Relaxed structures: CsAlMo2O8

In CsAlMo2O8, every Cs atom was replaced by Na, K or Tl. Each began in the structure of CsAlMo2O8, and the atoms and the lattice relaxed within its symmetry.

CsAlMo2O8 (P-3m1), relaxed in HSE06 (our DFT code):
{"group": "P-3m1", "cell": {"a": 5.561, "c": 8.356}, "sites": [["Al", "1b", 0, 0, 0.5], ["Cs", "1a", 0, 0, 0], ["Mo", "2d", "1/3", "2/3", 0.3027], ["O", "2d", "1/3", "2/3", 0.0979], ["O", "6i", 0.1592, 0.3184, 0.3676]]}

CsAlMo2O8 (P-3m1), relaxed in r2SCAN (our DFT code):
{"group": "P-3m1", "cell": {"a": 5.579, "c": 8.072}, "sites": [["Al", "1b", 0, 0, 0.5], ["Cs", "1a", 0, 0, 0], ["Mo", "2d", "1/3", "2/3", 0.2958], ["O", "2d", "1/3", "2/3", 0.0822], ["O", "6i", 0.1584, 0.3167, 0.3629]]}

CsAlMo2O8 (P-3m1), relaxed in mBEEF (VASP):
{"group": "P-3m1", "cell": {"a": 5.563, "c": 8.347}, "sites": [["Al", "1b", 0, 0, 0.5], ["Cs", "1a", 0, 0, 0], ["Mo", "2d", "1/3", "2/3", 0.3019], ["O", "2d", "1/3", "2/3", 0.0956], ["O", "6i", 0.1589, 0.3177, 0.3674]]}

CsAlMo2O8 (P-3m1), relaxed in LC-ωPBE (our DFT code):
{"group": "P-3m1", "cell": {"a": 5.558, "c": 8.236}, "sites": [["Al", "1b", 0, 0, 0.5], ["Cs", "1a", 0, 0, 0], ["Mo", "2d", "1/3", "2/3", 0.3006], ["O", "2d", "1/3", "2/3", 0.0942], ["O", "6i", 0.1598, 0.3196, 0.366]]}

NaAlMo2O8 (P-3m1), relaxed in PBEsol (our DFT code):
{"group": "P-3m1", "cell": {"a": 5.55, "c": 6.318}, "sites": [["Al", "1b", 0, 0, 0.5], ["Mo", "2d", "1/3", "2/3", 0.2343], ["Na", "1a", 0, 0, 0], ["O", "2d", "1/3", "2/3", 0.9622], ["O", "6i", 0.1571, 0.3142, 0.321]]}

NaAlMo2O8 (P-3m1), relaxed in r2SCAN (our DFT code):
{"group": "P-3m1", "cell": {"a": 5.548, "c": 6.256}, "sites": [["Al", "1b", 0, 0, 0.5], ["Mo", "2d", "1/3", "2/3", 0.2323], ["Na", "1a", 0, 0, 0], ["O", "2d", "1/3", "2/3", 0.9578], ["O", "6i", 0.1571, 0.3141, 0.3196]]}

NaAlMo2O8 (P-3m1), relaxed in mBEEF (VASP):
{"group": "P-3m1", "cell": {"a": 5.549, "c": 6.294}, "sites": [["Al", "1b", 0, 0, 0.5], ["Mo", "2d", "1/3", "2/3", 0.2354], ["Na", "1a", 0, 0, 0], ["O", "2d", "1/3", "2/3", 0.9636], ["O", "6i", 0.1575, 0.3149, 0.3209]]}

NaAlMo2O8 (P-3m1), relaxed in LC-ωPBE (our DFT code):
{"group": "P-3m1", "cell": {"a": 5.534, "c": 6.355}, "sites": [["Al", "1b", 0, 0, 0.5], ["Mo", "2d", "1/3", "2/3", 0.2381], ["Na", "1a", 0, 0, 0], ["O", "2d", "1/3", "2/3", 0.9722], ["O", "6i", 0.1585, 0.317, 0.3232]]}

KAlMo2O8 (P-3m1), relaxed in HSE06 (our DFT code):
{"group": "P-3m1", "cell": {"a": 5.551, "c": 7.252}, "sites": [["Al", "1b", 0, 0, 0.5], ["K", "1a", 0, 0, 0], ["Mo", "2d", "1/3", "2/3", 0.2709], ["O", "2d", "1/3", "2/3", 0.0356], ["O", "6i", 0.1587, 0.3175, 0.3462]]}

KAlMo2O8 (P-3m1), relaxed in mBEEF (VASP):
{"group": "P-3m1", "cell": {"a": 5.548, "c": 7.204}, "sites": [["Al", "1b", 0, 0, 0.5], ["K", "1a", 0, 0, 0], ["Mo", "2d", "1/3", "2/3", 0.2684], ["O", "2d", "1/3", "2/3", 0.03], ["O", "6i", 0.1584, 0.3168, 0.3451]]}

KAlMo2O8 (P-3m1), relaxed in LC-ωPBE (our DFT code):
{"group": "P-3m1", "cell": {"a": 5.544, "c": 7.18}, "sites": [["Al", "1b", 0, 0, 0.5], ["K", "1a", 0, 0, 0], ["Mo", "2d", "1/3", "2/3", 0.269], ["O", "2d", "1/3", "2/3", 0.033], ["O", "6i", 0.1593, 0.3187, 0.3451]]}

TlAlMo2O8 (P-3m1), relaxed in HSE06 (our DFT code):
{"group": "P-3m1", "cell": {"a": 5.557, "c": 7.667}, "sites": [["Al", "1b", 0, 0, 0.5], ["Mo", "2d", "1/3", "2/3", 0.284], ["O", "2d", "1/3", "2/3", 0.061], ["O", "6i", 0.159, 0.318, 0.3552], ["Tl", "1a", 0, 0, 0]]}

TlAlMo2O8 (P-3m1), relaxed in PBEsol (our DFT code):
{"group": "P-3m1", "cell": {"a": 5.566, "c": 7.322}, "sites": [["Al", "1b", 0, 0, 0.5], ["Mo", "2d", "1/3", "2/3", 0.2722], ["O", "2d", "1/3", "2/3", 0.0365], ["O", "6i", 0.1581, 0.3163, 0.3478], ["Tl", "1a", 0, 0, 0]]}

TlAlMo2O8 (P-3m1), relaxed in mBEEF (VASP):
{"group": "P-3m1", "cell": {"a": 5.557, "c": 7.662}, "sites": [["Al", "1b", 0, 0, 0.5], ["Mo", "2d", "1/3", "2/3", 0.2832], ["O", "2d", "1/3", "2/3", 0.0586], ["O", "6i", 0.1587, 0.3174, 0.3553], ["Tl", "1a", 0, 0, 0]]}

TlAlMo2O8 (P-3m1), relaxed in LC-ωPBE (our DFT code):
{"group": "P-3m1", "cell": {"a": 5.552, "c": 7.539}, "sites": [["Al", "1b", 0, 0, 0.5], ["Mo", "2d", "1/3", "2/3", 0.2807], ["O", "2d", "1/3", "2/3", 0.0556], ["O", "6i", 0.1596, 0.3192, 0.3532], ["Tl", "1a", 0, 0, 0]]}

TlAlMo2O8 (P-3m1), held on the lattice of CsAlMo2O8, relaxed in HSE06 (our DFT code):
{"group": "P-3m1", "cell": {"a": 5.561, "c": 8.357}, "sites": [["Al", "1b", 0, 0, 0.5], ["Mo", "2d", "1/3", "2/3", 0.3009], ["O", "2d", "1/3", "2/3", 0.0955], ["O", "6i", 0.1594, 0.3188, 0.3668], ["Tl", "1a", 0, 0, 0]]}

TlAlMo2O8 (P-3m1), held on the lattice of CsAlMo2O8, relaxed in PBEsol (our DFT code):
{"group": "P-3m1", "cell": {"a": 5.579, "c": 8.006}, "sites": [["Al", "1b", 0, 0, 0.5], ["Mo", "2d", "1/3", "2/3", 0.2909], ["O", "2d", "1/3", "2/3", 0.0747], ["O", "6i", 0.1584, 0.3168, 0.36], ["Tl", "1a", 0, 0, 0]]}

TlAlMo2O8 (P-3m1), held on the lattice of CsAlMo2O8, relaxed in r2SCAN (our DFT code):
{"group": "P-3m1", "cell": {"a": 5.579, "c": 8.072}, "sites": [["Al", "1b", 0, 0, 0.5], ["Mo", "2d", "1/3", "2/3", 0.2929], ["O", "2d", "1/3", "2/3", 0.0787], ["O", "6i", 0.1585, 0.317, 0.3615], ["Tl", "1a", 0, 0, 0]]}

TlAlMo2O8 (P-3m1), held on the lattice of CsAlMo2O8, relaxed in mBEEF (VASP):
{"group": "P-3m1", "cell": {"a": 5.563, "c": 8.346}, "sites": [["Al", "1b", 0, 0, 0.5], ["Mo", "2d", "1/3", "2/3", 0.2999], ["O", "2d", "1/3", "2/3", 0.0929], ["O", "6i", 0.1591, 0.3181, 0.3666], ["Tl", "1a", 0, 0, 0]]}

TlAlMo2O8 (P-3m1), held on the lattice of CsAlMo2O8, relaxed in LC-ωPBE (our DFT code):
{"group": "P-3m1", "cell": {"a": 5.558, "c": 8.236}, "sites": [["Al", "1b", 0, 0, 0.5], ["Mo", "2d", "1/3", "2/3", 0.2986], ["O", "2d", "1/3", "2/3", 0.0918], ["O", "6i", 0.16, 0.3199, 0.3652], ["Tl", "1a", 0, 0, 0]]}
